V8Cr2O15F5 (Amm2)

The starting structure is that of V2O3F (Amm2), with the V on one of its sites replaced by Cr.

VASP relaxed the atoms and the lattice in PBE+U, with PBE PAW potentials (O, F, V_pv, Cr_pv), a 520 eV cutoff, Gaussian smearing of 0.05 eV, U = 3.25 eV on V d, U = 3.7 eV on Cr d and 2×5×5 k-points along the computed cell's own vectors. r2SCAN was run once at that geometry, with no U, from the same starting spins. Its potential for Cr has the 3p shell in the core. The spins are collinear and spin–orbit coupling is left out, so no moment has an orbital part. An atom's moment is the part within a sphere round it, so the atoms' moments needn't add up to the cell's. In a test, such moments on V to Ni lay typically 0.2 to 0.4 μB from measured ordered moments. In a test, a search of spin orders like the one below ended with antiparallel spins for three in four known antiferromagnets, and with parallel ones for seven in eight ferromagnets.

Computing times, on virtual CPUs of a shared server
Method | k-points | Work | Runs | Total CPU time
PBE+U (VASP) | 2×5×5 | 1 cell of 30 atoms, relaxed | 4 | 7.1 h
r2SCAN (VASP) | 2×5×5 | 1 cell of 30 atoms, fixed geometry | 1 | 3.8 h
A total includes any relaxation, mostly from another method's geometry, and further runs for band edges, spin states, other properties or references, whose cells and meshes can differ.

The PBE+U formation energy is against the pure elements, each relaxed by the same method but with no U on V or Cr. It includes the fitted corrections of Wang et al. (2021) that the Materials Project uses: −0.687 eV for each O, −0.462 eV for each F, −1.700 eV for each V and −1.999 eV for each Cr. In a test on known compounds, such values lay typically 0.05 eV per atom from measured enthalpies, and over 0.18 in one case of ten. It doesn't show whether the crystal is stable against other compounds.

The crystal is orthorhombic (Amm2). Its 30-atom cell in JSON:
{"lattice_angstrom": [[15.034, 0.0, 0.0], [0.0, 3.2043, 3.452], [0.0, -3.2043, 3.452]], "species": ["O", "O", "O", "O", "O", "O", "O", "O", "O", "O", "O", "O", "O", "O", "O", "F", "F", "F", "F", "F", "V", "V", "V", "V", "V", "V", "V", "V", "Cr", "Cr"], "fractional": [[0.6974, 0.8023, 0.8023], [0.8995, 0.798, 0.798], [0.3026, 0.8023, 0.8023], [0.1005, 0.798, 0.798], [0.5988, 0.6851, 0.3032], [0.4012, 0.6851, 0.3032], [0.2017, 0.6923, 0.3078], [0.0, 0.6912, 0.306], [0.7983, 0.6923, 0.3078], [0.5988, 0.3032, 0.6851], [0.4012, 0.3032, 0.6851], [0.2017, 0.3078, 0.6923], [0.0, 0.306, 0.6912], [0.7983, 0.3078, 0.6923], [0.5, 0.1846, 0.1846], [0.5, 0.8039, 0.8039], [0.303, 0.1902, 0.1902], [0.1008, 0.1947, 0.1947], [0.697, 0.1902, 0.1902], [0.8992, 0.1947, 0.1947], [0.201, 0.9904, 0.9904], [0.0, 0.9909, 0.9909], [0.799, 0.9904, 0.9904], [0.5, 0.4435, 0.4435], [0.1008, 0.538, 0.538], [0.8992, 0.538, 0.538], [0.6974, 0.5426, 0.5426], [0.3026, 0.5426, 0.5426], [0.4007, 0.9955, 0.9955], [0.5993, 0.9955, 0.9955]]}

Spin moments in μB, in the same order of atoms:
PBE+U: −0.09 −0.09 −0.09 −0.09 −0.06 −0.06 −0.06 −0.06 −0.06 −0.06 −0.06 −0.06 −0.06 −0.06 −0.08 −0.01 0.00 0.00 0.00 0.00 1.88 1.88 1.88 1.15 1.20 1.20 1.17 1.17 2.93 2.93
r2SCAN: −0.09 −0.10 −0.09 −0.10 −0.06 −0.06 −0.08 −0.09 −0.08 −0.06 −0.06 −0.08 −0.09 −0.08 −0.08 0.01 0.01 0.01 0.01 0.01 1.78 1.79 1.78 1.18 1.31 1.31 1.23 1.23 2.87 2.87

Property | Method and value
Net spin moment of the 30-atom cell | PBE+U gives 17.00 μB, r2SCAN gives 17.00 μB
Formation energy | PBE+U gives −2.629 eV/atom
Volume | PBE+U gives 11.09 Å³ per atom

In PBE+U the state given has parallel spins, and a gap at the computed k-points. Its spins started with sizes of 3 μB on V and 4 μB on Cr. The crystal was first relaxed from a start with parallel spins, and two other patterns of signs were then tried at that geometry. The first state is the one given. The nearest other had antiparallel spins that don't cancel, with a net moment of 3.00 μB for this cell, and lay 27 meV per atom of Cr or V above it. An order that wasn't tried may lie lower. The relaxation kept the symmetry of the atoms and their starting spins. Any distortions of under 0.02 Å were then averaged out.